Relaxed structures from a DFT study of Sn on P's site in BP (F-43m)

They can include metastable forms, forms that only their symmetry keeps from distorting, and reference structures, such as a clean host or a free molecule. Many lattices were held, and may come from another functional.

A supercell with the defect (32 B, 31 P and 1 Sn atoms, charge -1), relaxed in r2SCAN:
64
Lattice="0 9.0641 0 -9.0641 0 0 0 0 9.0641" pbc="T T T"
B -4.536 0.005 0.002
B -2.26 2.264 0.002
B -9.059 4.528 0.002
B -4.514 4.55 0.006
B -6.8 6.805 0.002
B -2.282 6.783 0.006
Sn -7.932 1.132 1.134
P -3.4 1.132 1.134
P -5.646 3.419 1.113
P -7.932 5.664 1.134
P -3.4 5.664 1.134
P -1.155 7.909 1.113
P -1.155 3.418 1.156
P -5.646 7.909 1.156
B -2.26 0.005 2.261
B -4.536 2.264 2.261
B -6.8 4.528 2.261
B -2.282 4.55 2.257
B -9.059 6.805 2.261
B -4.514 6.783 2.257
B -0.116 2.384 2.382
B -6.68 8.949 2.382
P -5.646 1.11 3.421
P -1.155 1.153 3.421
P -7.954 3.418 3.421
P -3.404 3.396 3.399
P -5.668 5.66 3.399
P -1.133 5.667 3.399
P -7.911 7.909 3.421
P -3.397 7.931 3.399
B -9.059 0.005 4.526
B -4.514 0.009 4.548
B -6.8 2.264 4.526
B -2.282 2.26 4.548
B -4.533 4.531 4.529
B -9.055 4.55 4.548
B -6.804 6.783 4.548
B -2.263 6.802 4.529
P -7.932 1.132 5.666
P -3.4 1.132 5.666
P -5.668 3.396 5.663
P -1.133 3.396 5.67
P -7.932 5.664 5.666
P -3.4 5.664 5.666
P -5.668 7.931 5.67
P -1.133 7.931 5.663
B -6.8 0.005 6.802
B -2.282 0.009 6.78
B -9.059 2.264 6.802
B -4.514 2.26 6.78
B -2.263 4.531 6.799
B -6.804 4.55 6.78
B -9.055 6.783 6.78
B -4.533 6.802 6.799
P -1.155 1.11 7.912
P -5.646 1.153 7.912
P -7.911 3.418 7.912
P -3.397 3.396 7.934
P -5.668 5.667 7.934
P -1.133 5.66 7.934
P -7.954 7.909 7.912
P -3.404 7.931 7.934
B -6.68 2.384 8.946
B -0.116 8.949 8.946

A supercell with the defect (108 B, 107 P and 1 Sn atoms, charge -1), relaxed in r2SCAN:
216
Lattice="0 13.5962 0 -13.5962 0 0 0 0 13.5962" pbc="T T T"
B -9.068 0.003 0.003
B -4.533 0 -0.001
B -6.797 2.267 -0.001
B -2.262 2.263 0.003
B -13.593 4.529 0.003
B -4.533 4.534 0
B -9.039 4.557 0.005
B -11.33 6.799 -0.001
B -6.791 6.805 0.001
B -2.267 6.799 0
B -9.062 9.063 0
B -4.539 9.057 0
B 0 9.063 -0.001
B -11.333 11.334 0.003
B -6.797 11.329 0
B -2.291 11.305 0.004
Sn -12.464 1.133 1.133
P -7.932 1.133 1.133
P -3.399 1.133 1.133
P -10.172 3.424 1.112
P -5.665 3.399 1.133
P -12.464 5.664 1.133
P -7.918 5.678 1.131
P -3.413 5.679 1.135
P -10.197 7.931 1.133
P -5.665 7.931 1.133
P -1.134 7.931 1.133
P -12.463 10.197 1.133
P -7.917 10.183 1.135
P -3.413 10.183 1.131
P -1.158 12.438 1.111
P -5.665 12.463 1.133
P -1.159 3.425 1.155
P -10.171 12.437 1.156
B -6.797 0 2.267
B -2.262 0.004 2.262
B -9.068 2.263 2.263
B -4.533 2.267 2.266
B -11.333 4.529 2.263
B -6.797 4.534 2.266
B -2.291 4.558 2.261
B -9.062 6.799 2.266
B -4.539 6.806 2.265
B 0 6.799 2.267
B -11.329 9.063 2.266
B -6.791 9.057 2.265
B -2.267 9.064 2.266
B -13.592 11.335 2.262
B -9.038 11.305 2.261
B -4.532 11.329 2.266
B -0.121 2.388 2.387
B -11.208 13.475 2.387
P -10.171 1.111 3.425
P -5.665 1.133 3.4
P -1.158 1.155 3.424
P -12.486 3.425 3.425
P -7.934 3.396 3.397
P -3.404 3.402 3.402
P -10.2 5.662 3.397
P -5.666 5.666 3.4
P -1.136 5.67 3.402
P -12.463 7.931 3.4
P -7.93 7.93 3.4
P -3.4 7.932 3.4
P -10.194 10.192 3.402
P -5.664 10.196 3.4
P -1.13 10.2 3.396
P -12.441 12.438 3.424
P -7.926 12.46 3.402
P -3.396 12.466 3.396
B -13.592 0.004 4.528
B -4.532 0 4.533
B -11.333 2.263 4.528
B -6.797 2.266 4.533
B -9.065 4.531 4.53
B -4.535 4.534 4.534
B -11.33 6.799 4.533
B -6.799 6.798 4.532
B -2.268 6.801 4.534
B -9.062 9.062 4.534
B -4.531 9.065 4.532
B 0 9.064 4.533
B -6.795 11.329 4.534
B -2.264 11.332 4.53
B -9.038 0.005 4.557
B -2.291 2.262 4.557
B -13.591 4.558 4.557
B -11.334 11.305 4.557
P -12.463 1.133 5.665
P -7.917 1.131 5.679
P -3.413 1.135 5.679
P -10.2 3.396 5.662
P -5.666 3.4 5.666
P -1.136 3.402 5.67
P -12.465 5.679 5.679
P -7.932 5.664 5.664
P -3.4 5.665 5.666
P -10.196 7.93 5.666
P -5.665 7.931 5.665
P -1.134 7.932 5.666
P -12.461 10.183 5.679
P -7.931 10.197 5.666
P -3.398 10.198 5.664
P -10.194 12.46 5.67
P -5.664 12.462 5.666
P -1.13 12.466 5.662
B -11.329 0 6.799
B -6.791 0.001 6.805
B -2.267 0 6.798
B -9.062 2.266 6.799
B -4.539 2.266 6.805
B 0 2.267 6.799
B -11.33 4.534 6.799
B -6.799 4.533 6.797
B -2.268 4.534 6.801
B -9.063 6.798 6.797
B -4.532 6.799 6.798
B 0.001 6.806 6.805
B -11.331 9.057 6.805
B -6.798 9.064 6.798
B -2.266 9.065 6.797
B -9.062 11.329 6.801
B -4.531 11.33 6.797
B 0 11.329 6.798
P -10.197 1.133 7.931
P -5.665 1.133 7.931
P -1.134 1.133 7.931
P -12.463 3.399 7.931
P -7.93 3.4 7.931
P -3.4 3.4 7.932
P -10.197 5.666 7.931
P -5.665 5.665 7.931
P -1.134 5.666 7.932
P -12.463 7.931 7.931
P -7.931 7.931 7.931
P -3.399 7.931 7.931
P -10.196 10.196 7.932
P -5.665 10.197 7.931
P -1.134 10.196 7.93
P -12.463 12.463 7.931
P -7.93 12.462 7.932
P -3.4 12.462 7.93
B -9.062 0 9.063
B -4.539 0.001 9.057
B 0 0 9.063
B -11.33 2.267 9.063
B -6.791 2.265 9.057
B -2.267 2.266 9.063
B -9.063 4.534 9.062
B -4.531 4.533 9.065
B 0 4.534 9.063
B -11.331 6.805 9.057
B -6.798 6.798 9.064
B -2.266 6.798 9.065
B -9.063 9.065 9.065
B -4.532 9.064 9.064
B 0.001 9.057 9.057
B -11.33 11.329 9.063
B -6.799 11.33 9.065
B -2.268 11.329 9.061
P -12.464 1.133 10.198
P -7.918 1.135 10.184
P -3.413 1.131 10.183
P -10.195 3.401 10.193
P -5.665 3.4 10.197
P -1.131 3.396 10.2
P -12.461 5.678 10.184
P -7.931 5.665 10.197
P -3.398 5.664 10.198
P -10.197 7.932 10.197
P -5.665 7.931 10.197
P -1.134 7.93 10.196
P -12.465 10.183 10.183
P -7.932 10.198 10.198
P -3.4 10.197 10.197
P -10.2 12.466 10.2
P -5.666 12.462 10.196
P -1.136 12.46 10.192
B -11.333 0.003 11.334
B -6.797 0 11.328
B -2.291 0.005 11.304
B -13.593 2.263 11.334
B -9.039 2.261 11.305
B -4.533 2.266 11.328
B -6.796 4.534 11.329
B -2.264 4.531 11.331
B -11.335 4.557 11.305
B -9.063 6.801 11.329
B -4.531 6.798 11.329
B 0 6.799 11.328
B -11.33 9.063 11.328
B -6.799 9.065 11.329
B -2.268 9.062 11.328
B -13.591 11.305 11.304
B -9.065 11.332 11.331
B -4.535 11.329 11.328
P -1.159 1.111 12.437
P -10.172 1.154 12.438
P -12.442 3.424 12.438
P -12.486 12.437 12.437
P -5.665 1.133 12.463
P -7.927 3.401 12.461
P -3.396 3.396 12.466
P -10.195 5.669 12.461
P -5.665 5.666 12.463
P -1.131 5.662 12.466
P -12.463 7.931 12.463
P -7.93 7.932 12.463
P -3.4 7.93 12.462
P -10.2 10.2 12.466
P -5.666 10.196 12.462
P -1.136 10.192 12.46
P -7.934 12.466 12.466
P -3.404 12.46 12.46
B -11.208 2.388 13.474
B -0.121 13.475 13.474

A supercell with the defect (32 B, 31 P and 1 Sn atoms, charge -1), relaxed in HSE06 with r2SCAN's correction to the forces for the k-mesh:
64
Lattice="0 9.0329 0 -9.0329 0 0 0 0 9.0329" pbc="T T T"
B -4.52 0.005 0.002
B -2.252 2.256 0.002
B -9.028 4.512 0.002
B -4.498 4.535 0.005
B -6.777 6.781 0.002
B -2.274 6.759 0.005
Sn -7.905 1.128 1.13
P -3.389 1.128 1.131
P -5.626 3.407 1.11
P -7.905 5.644 1.131
P -3.389 5.644 1.131
P -1.152 7.881 1.11
P -1.152 3.407 1.151
P -5.626 7.881 1.151
B -2.274 4.535 2.25
B -4.498 6.759 2.25
B -2.252 0.004 2.254
B -4.52 2.256 2.254
B -6.777 4.513 2.254
B -9.028 6.781 2.254
B -0.116 2.377 2.374
B -6.656 8.917 2.374
P -5.626 1.107 3.41
P -1.152 1.148 3.41
P -7.926 3.407 3.41
P -3.392 3.384 3.387
P -5.649 5.641 3.387
P -1.129 5.647 3.387
P -7.885 7.881 3.41
P -3.386 7.904 3.387
B -9.028 0.004 4.51
B -4.498 0.008 4.532
B -6.777 2.256 4.51
B -2.274 2.253 4.532
B -9.025 4.535 4.532
B -4.517 4.516 4.513
B -6.78 6.759 4.532
B -2.255 6.778 4.513
P -7.905 1.128 5.647
P -3.389 1.127 5.647
P -5.649 3.384 5.644
P -7.906 5.644 5.647
P -3.389 5.644 5.647
P -1.129 7.904 5.644
P -1.129 3.384 5.65
P -5.649 7.904 5.65
B -6.777 0.005 6.779
B -2.274 0.008 6.756
B -9.028 2.256 6.779
B -4.498 2.253 6.756
B -6.78 4.535 6.756
B -2.255 4.516 6.775
B -9.025 6.759 6.756
B -4.517 6.778 6.775
P -5.626 1.148 7.884
P -1.152 1.107 7.884
P -7.885 3.407 7.884
P -3.385 3.384 7.907
P -5.649 5.647 7.907
P -1.129 5.641 7.907
P -7.926 7.881 7.884
P -3.392 7.904 7.907
B -6.656 2.377 8.914
B -0.116 8.917 8.915

A supercell with the defect (32 B, 31 P and 1 Sn atoms, charge -1), relaxed in PBEsol with r2SCAN's correction to the forces for the k-mesh:
64
Lattice="0 9.0421 0 -9.0421 0 0 0 0 9.0421" pbc="T T T"
B -4.525 0.004 0.002
B -2.254 2.259 0.002
B -9.038 4.517 0.002
B -4.503 4.539 0.005
B -6.783 6.788 0.002
B -2.276 6.766 0.005
Sn -7.913 1.129 1.131
P -3.392 1.129 1.132
P -5.631 3.411 1.112
P -3.392 5.65 1.131
P -7.913 5.65 1.132
P -1.153 7.889 1.112
P -1.153 3.411 1.151
P -5.631 7.889 1.151
B -2.254 0.004 2.256
B -4.525 2.259 2.256
B -6.783 4.517 2.256
B -2.276 4.54 2.253
B -9.038 6.788 2.256
B -4.503 6.766 2.253
B -0.116 2.379 2.376
B -6.663 8.926 2.376
P -5.631 1.109 3.413
P -1.153 1.148 3.414
P -7.933 3.411 3.413
P -3.395 3.388 3.39
P -5.654 5.647 3.39
P -1.13 5.653 3.39
P -7.894 7.889 3.414
P -3.389 7.912 3.39
B -9.038 0.004 4.514
B -4.503 0.008 4.537
B -6.783 2.259 4.514
B -2.276 2.255 4.537
B -9.034 4.54 4.537
B -4.522 4.52 4.518
B -6.787 6.766 4.537
B -2.257 6.785 4.518
P -5.655 3.388 5.65
P -1.13 7.912 5.65
P -7.913 1.129 5.653
P -3.392 1.129 5.653
P -1.13 3.388 5.656
P -7.913 5.65 5.653
P -3.392 5.65 5.653
P -5.654 7.912 5.656
B -6.783 0.004 6.786
B -2.276 0.008 6.763
B -9.038 2.259 6.786
B -4.503 2.255 6.763
B -6.787 4.539 6.763
B -2.257 4.52 6.782
B -9.034 6.766 6.763
B -4.522 6.785 6.782
P -5.631 1.148 7.892
P -1.153 1.109 7.892
P -7.894 3.411 7.892
P -3.389 3.388 7.915
P -1.13 5.647 7.915
P -5.655 5.653 7.915
P -7.933 7.889 7.892
P -3.395 7.912 7.915
B -6.663 2.379 8.923
B -0.116 8.926 8.924
